Relaxed structures: Mg4Hg2STe5

Hydrostatic pressure was applied to Mg4Hg2STe5. The atoms and the lattice relaxed at each pressure.

Mg4Hg2STe5 (P3m1), unstable to distortion according to a learned potential, relaxed in optB88-vdW (VASP):
{"group": "P3m1", "cell": {"a": 4.186, "c": 20.776}, "sites": [["Hg", "1b", "1/3", "2/3", 0.9095], ["Hg", "1c", "2/3", "1/3", 0.5905], ["Mg", "1a", 0, 0, 0.2526], ["Mg", "1a", 0, 0, 0.7285], ["Mg", "1b", "1/3", "2/3", 0.4191], ["Mg", "1c", "2/3", "1/3", 0.0857], ["S", "1b", "1/3", "2/3", 0.6773], ["Te", "1a", 0, 0, 0.004], ["Te", "1a", 0, 0, 0.5027], ["Te", "1b", "1/3", "2/3", 0.1706], ["Te", "1c", "2/3", "1/3", 0.337], ["Te", "1c", "2/3", "1/3", 0.8227]]}

Mg4Hg2STe5 (P3m1), unstable to distortion according to a learned potential, relaxed in TM (VASP):
{"group": "P3m1", "cell": {"a": 4.13, "c": 20.404}, "sites": [["Hg", "1b", "1/3", "2/3", 0.9091], ["Hg", "1c", "2/3", "1/3", 0.5914], ["Mg", "1a", 0, 0, 0.2527], ["Mg", "1a", 0, 0, 0.7303], ["Mg", "1b", "1/3", "2/3", 0.4203], ["Mg", "1c", "2/3", "1/3", 0.0848], ["S", "1b", "1/3", "2/3", 0.6749], ["Te", "1a", 0, 0, 0.0018], ["Te", "1a", 0, 0, 0.5048], ["Te", "1b", "1/3", "2/3", 0.1698], ["Te", "1c", "2/3", "1/3", 0.3376], ["Te", "1c", "2/3", "1/3", 0.8224]]}

Mg4Hg2STe5 (P3m1), at 1 GPa, relaxed in r2SCAN (our DFT code):
{"group": "P3m1", "cell": {"a": 4.147, "c": 20.456}, "sites": [["Hg", "1b", "1/3", "2/3", 0.909], ["Hg", "1c", "2/3", "1/3", 0.5913], ["Mg", "1a", 0, 0, 0.2525], ["Mg", "1a", 0, 0, 0.7305], ["Mg", "1b", "1/3", "2/3", 0.42], ["Mg", "1c", "2/3", "1/3", 0.0846], ["S", "1b", "1/3", "2/3", 0.6745], ["Te", "1a", 0, 0, 0.0021], ["Te", "1a", 0, 0, 0.505], ["Te", "1b", "1/3", "2/3", 0.1701], ["Te", "1c", "2/3", "1/3", 0.3377], ["Te", "1c", "2/3", "1/3", 0.8227]]}

Mg4Hg2STe5 (P3m1), at 1 GPa, relaxed in PBEsol (our DFT code):
{"group": "P3m1", "cell": {"a": 4.108, "c": 20.269}, "sites": [["Hg", "1b", "1/3", "2/3", 0.9086], ["Hg", "1c", "2/3", "1/3", 0.5927], ["Mg", "1a", 0, 0, 0.2531], ["Mg", "1a", 0, 0, 0.7298], ["Mg", "1b", "1/3", "2/3", 0.4212], ["Mg", "1c", "2/3", "1/3", 0.0846], ["S", "1b", "1/3", "2/3", 0.674], ["Te", "1a", 0, 0, 0.0001], ["Te", "1a", 0, 0, 0.5063], ["Te", "1b", "1/3", "2/3", 0.1694], ["Te", "1c", "2/3", "1/3", 0.3378], ["Te", "1c", "2/3", "1/3", 0.8225]]}

Mg4Hg2STe5 (P3m1), at 1 GPa, relaxed in TM (VASP):
{"group": "P3m1", "cell": {"a": 4.107, "c": 20.282}, "sites": [["Hg", "1b", "1/3", "2/3", 0.9091], ["Hg", "1c", "2/3", "1/3", 0.5918], ["Mg", "1a", 0, 0, 0.2529], ["Mg", "1a", 0, 0, 0.7306], ["Mg", "1b", "1/3", "2/3", 0.4204], ["Mg", "1c", "2/3", "1/3", 0.0849], ["S", "1b", "1/3", "2/3", 0.6746], ["Te", "1a", 0, 0, 0.0017], ["Te", "1a", 0, 0, 0.5048], ["Te", "1b", "1/3", "2/3", 0.1697], ["Te", "1c", "2/3", "1/3", 0.3376], ["Te", "1c", "2/3", "1/3", 0.822]]}

Mg4Hg2STe5 (P3m1), at 1 GPa, relaxed in HSE06 (our DFT code):
{"group": "P3m1", "cell": {"a": 4.136, "c": 20.366}, "sites": [["Hg", "1b", "1/3", "2/3", 0.909], ["Hg", "1c", "2/3", "1/3", 0.5916], ["Mg", "1a", 0, 0, 0.2523], ["Mg", "1a", 0, 0, 0.7313], ["Mg", "1b", "1/3", "2/3", 0.4199], ["Mg", "1c", "2/3", "1/3", 0.0843], ["S", "1b", "1/3", "2/3", 0.6735], ["Te", "1a", 0, 0, 0.0017], ["Te", "1a", 0, 0, 0.5057], ["Te", "1b", "1/3", "2/3", 0.17], ["Te", "1c", "2/3", "1/3", 0.3379], ["Te", "1c", "2/3", "1/3", 0.8227]]}

Mg4Hg2STe5 (P3m1), at 2 GPa, relaxed in r2SCAN (our DFT code):
{"group": "P3m1", "cell": {"a": 4.124, "c": 20.336}, "sites": [["Hg", "1b", "1/3", "2/3", 0.9091], ["Hg", "1c", "2/3", "1/3", 0.5917], ["Mg", "1a", 0, 0, 0.2526], ["Mg", "1a", 0, 0, 0.7308], ["Mg", "1b", "1/3", "2/3", 0.4201], ["Mg", "1c", "2/3", "1/3", 0.0848], ["S", "1b", "1/3", "2/3", 0.6742], ["Te", "1a", 0, 0, 0.002], ["Te", "1a", 0, 0, 0.5048], ["Te", "1b", "1/3", "2/3", 0.1699], ["Te", "1c", "2/3", "1/3", 0.3376], ["Te", "1c", "2/3", "1/3", 0.8223]]}

Mg4Hg2STe5 (P3m1), at 2 GPa, relaxed in PBEsol (our DFT code):
{"group": "P3m1", "cell": {"a": 4.086, "c": 20.156}, "sites": [["Hg", "1b", "1/3", "2/3", 0.9087], ["Hg", "1c", "2/3", "1/3", 0.593], ["Mg", "1a", 0, 0, 0.2531], ["Mg", "1a", 0, 0, 0.7301], ["Mg", "1b", "1/3", "2/3", 0.4212], ["Mg", "1c", "2/3", "1/3", 0.0847], ["S", "1b", "1/3", "2/3", 0.6738], ["Te", "1a", 0, 0, 0.0001], ["Te", "1a", 0, 0, 0.5061], ["Te", "1b", "1/3", "2/3", 0.1693], ["Te", "1c", "2/3", "1/3", 0.3377], ["Te", "1c", "2/3", "1/3", 0.8221]]}

Mg4Hg2STe5 (P3m1), at 2 GPa, relaxed in TM (VASP):
{"group": "P3m1", "cell": {"a": 4.084, "c": 20.172}, "sites": [["Hg", "1b", "1/3", "2/3", 0.9092], ["Hg", "1c", "2/3", "1/3", 0.5921], ["Mg", "1a", 0, 0, 0.2529], ["Mg", "1a", 0, 0, 0.7308], ["Mg", "1b", "1/3", "2/3", 0.4204], ["Mg", "1c", "2/3", "1/3", 0.085], ["S", "1b", "1/3", "2/3", 0.6744], ["Te", "1a", 0, 0, 0.0017], ["Te", "1a", 0, 0, 0.5046], ["Te", "1b", "1/3", "2/3", 0.1697], ["Te", "1c", "2/3", "1/3", 0.3374], ["Te", "1c", "2/3", "1/3", 0.8217]]}

Mg4Hg2STe5 (P3m1), at 2 GPa, relaxed in HSE06 (our DFT code):
{"group": "P3m1", "cell": {"a": 4.113, "c": 20.245}, "sites": [["Hg", "1b", "1/3", "2/3", 0.9092], ["Hg", "1c", "2/3", "1/3", 0.5919], ["Mg", "1a", 0, 0, 0.2525], ["Mg", "1a", 0, 0, 0.7315], ["Mg", "1b", "1/3", "2/3", 0.4201], ["Mg", "1c", "2/3", "1/3", 0.0846], ["S", "1b", "1/3", "2/3", 0.6733], ["Te", "1a", 0, 0, 0.0016], ["Te", "1a", 0, 0, 0.5054], ["Te", "1b", "1/3", "2/3", 0.1699], ["Te", "1c", "2/3", "1/3", 0.3377], ["Te", "1c", "2/3", "1/3", 0.8224]]}

Mg4Hg2STe5 (P3m1), at 3 GPa, relaxed in r2SCAN (our DFT code):
{"group": "P3m1", "cell": {"a": 4.102, "c": 20.233}, "sites": [["Hg", "1b", "1/3", "2/3", 0.9092], ["Hg", "1c", "2/3", "1/3", 0.5919], ["Mg", "1a", 0, 0, 0.2528], ["Mg", "1a", 0, 0, 0.7309], ["Mg", "1b", "1/3", "2/3", 0.4202], ["Mg", "1c", "2/3", "1/3", 0.085], ["S", "1b", "1/3", "2/3", 0.6739], ["Te", "1a", 0, 0, 0.002], ["Te", "1a", 0, 0, 0.5047], ["Te", "1b", "1/3", "2/3", 0.1699], ["Te", "1c", "2/3", "1/3", 0.3375], ["Te", "1c", "2/3", "1/3", 0.822]]}

Mg4Hg2STe5 (P3m1), at 3 GPa, relaxed in PBEsol (our DFT code):
{"group": "P3m1", "cell": {"a": 4.065, "c": 20.05}, "sites": [["Hg", "1b", "1/3", "2/3", 0.9087], ["Hg", "1c", "2/3", "1/3", 0.5933], ["Mg", "1a", 0, 0, 0.2532], ["Mg", "1a", 0, 0, 0.7303], ["Mg", "1b", "1/3", "2/3", 0.4212], ["Mg", "1c", "2/3", "1/3", 0.0848], ["S", "1b", "1/3", "2/3", 0.6737], ["Te", "1a", 0, 0, 0.0002], ["Te", "1a", 0, 0, 0.506], ["Te", "1b", "1/3", "2/3", 0.1693], ["Te", "1c", "2/3", "1/3", 0.3377], ["Te", "1c", "2/3", "1/3", 0.8218]]}

Mg4Hg2STe5 (P3m1), at 3 GPa, relaxed in optB88-vdW (VASP):
{"group": "P3m1", "cell": {"a": 4.111, "c": 20.38}, "sites": [["Hg", "1b", "1/3", "2/3", 0.9095], ["Hg", "1c", "2/3", "1/3", 0.592], ["Mg", "1a", 0, 0, 0.2528], ["Mg", "1a", 0, 0, 0.7298], ["Mg", "1b", "1/3", "2/3", 0.4195], ["Mg", "1c", "2/3", "1/3", 0.0859], ["S", "1b", "1/3", "2/3", 0.6761], ["Te", "1a", 0, 0, 0.0035], ["Te", "1a", 0, 0, 0.5028], ["Te", "1b", "1/3", "2/3", 0.1701], ["Te", "1c", "2/3", "1/3", 0.3368], ["Te", "1c", "2/3", "1/3", 0.8211]]}

Mg4Hg2STe5 (P3m1), at 3 GPa, relaxed in TM (VASP):
{"group": "P3m1", "cell": {"a": 4.063, "c": 20.073}, "sites": [["Hg", "1b", "1/3", "2/3", 0.9093], ["Hg", "1c", "2/3", "1/3", 0.5923], ["Mg", "1a", 0, 0, 0.253], ["Mg", "1a", 0, 0, 0.7309], ["Mg", "1b", "1/3", "2/3", 0.4204], ["Mg", "1c", "2/3", "1/3", 0.0852], ["S", "1b", "1/3", "2/3", 0.6743], ["Te", "1a", 0, 0, 0.0017], ["Te", "1a", 0, 0, 0.5045], ["Te", "1b", "1/3", "2/3", 0.1696], ["Te", "1c", "2/3", "1/3", 0.3374], ["Te", "1c", "2/3", "1/3", 0.8214]]}

Mg4Hg2STe5 (P3m1), at 3 GPa, relaxed in HSE06 (our DFT code):
{"group": "P3m1", "cell": {"a": 4.091, "c": 20.14}, "sites": [["Hg", "1b", "1/3", "2/3", 0.9093], ["Hg", "1c", "2/3", "1/3", 0.5922], ["Mg", "1a", 0, 0, 0.2526], ["Mg", "1a", 0, 0, 0.7316], ["Mg", "1b", "1/3", "2/3", 0.4202], ["Mg", "1c", "2/3", "1/3", 0.0848], ["S", "1b", "1/3", "2/3", 0.6731], ["Te", "1a", 0, 0, 0.0016], ["Te", "1a", 0, 0, 0.5052], ["Te", "1b", "1/3", "2/3", 0.1698], ["Te", "1c", "2/3", "1/3", 0.3376], ["Te", "1c", "2/3", "1/3", 0.8221]]}
